Monoclinic Mg3SnSTe3 from first principles

This crystal was built from Pb3SnSSe3 (Cm; itself made from PbSe by substitution) by replacing Pb by Mg, then replacing Se by Te.

We optimised the atoms and lattice with plane-wave HSE06 in VASP, keeping the symmetry. For comparison we relaxed it with r2SCAN (VASP) and the machine-learned potential PET-MAD-S 1.6.

Computing times, on virtual CPUs of a shared Intel Xeon server
Method | k-points | One run
HSE06 (VASP) | 3×3×2 | 5.4 min on 2 CPUs
r2SCAN (VASP) | 7×7×4 | 5.8 min on 2 CPUs
OFR2 (VASP) | 7×7×4 | 5.7 min on 1 CPU
MN15 (VASP) | 4×4×2 | 5.4 min on 8 CPUs
PET-MAD-S 1.6 | n/a | under 1 s on 1 CPU
One run is the wall time to compute the 8-atom cell from scratch, at fixed geometry with those k-points, plus any analysis of its bands, orbitals and charges, which differs between methods. Semilocal runs correct the energies, forces and stresses of HSE06 (VASP) for a coarse k-mesh, and a single run's time leaves them out.

Spin-orbit coupling is left out of the properties listed below, though the crystal holds Te. The formation energy's elemental references include the S8 molecule. Optical values are for the mean permittivity over polarisations, from direct transitions, broadened by 0.1 eV or more, and lack excitons, local fields and phonons. They have a k-mesh of their own (10×10×6), which can leave them a few per cent off. For HSE06 they come from its own bands, often on a coarser mesh. The onset of absorption is not the band gap. In tests on known crystals, it was typically 23% too low in PBEsol and 8% too low in r2SCAN, but 9% too high with the hybrid HSE06. The HSE06 k-mesh is coarse, which can put its gap about 0.1 eV off.

The crystal is monoclinic (Cm). Its primitive cell in fractional coordinates:
a, b, c = 7.235, 7.235, 7.273 Å; α, β, γ = 100.04°, 100.04°, 33.18°
S 0.6179 0.6179 0.8575
Te 0.1118 0.1118 0.3849
Te 0.3828 0.3828 0.0971
Te 0.8719 0.8719 0.6359
Sn 0.7578 0.7578 0.2454
Mg 0.0218 0.0218 0.9818
Mg 0.5028 0.5028 0.5365
Mg 0.2332 0.2332 0.7609

Sn has 5 Te at 2.99 to 3.18 Å.

Property | HSE06 | r2SCAN | PET-MAD-S 1.6
Band gap (eV) | 0.55 | 0.46 | n/a
Formation energy (eV/atom) | −0.839 | −0.869 | −0.892
Volume per atom (Å³) | 25.61 | 25.86 | 25.81
Onset of strong absorption (10 per μm), in eV | 2.04 | 1.81 | n/a
Reflectance at 589 nm (%) | 41.0 | 39.6 | n/a
Refractive index at 589 nm | 4.43 | 3.81 | n/a

In HSE06 the gap is indirect. MN15 typically makes a semiconductor's gap 1.1 eV too wide. The hybrid MN15 in the program VASP disagrees on the band gap, giving 2.13 eV. PBEsol in the program GPAW disagrees on the band gap, giving 0.12 eV.

At 0 K, PET-MAD-S 1.6 finds no imaginary vibration in a supercell of 64 atoms.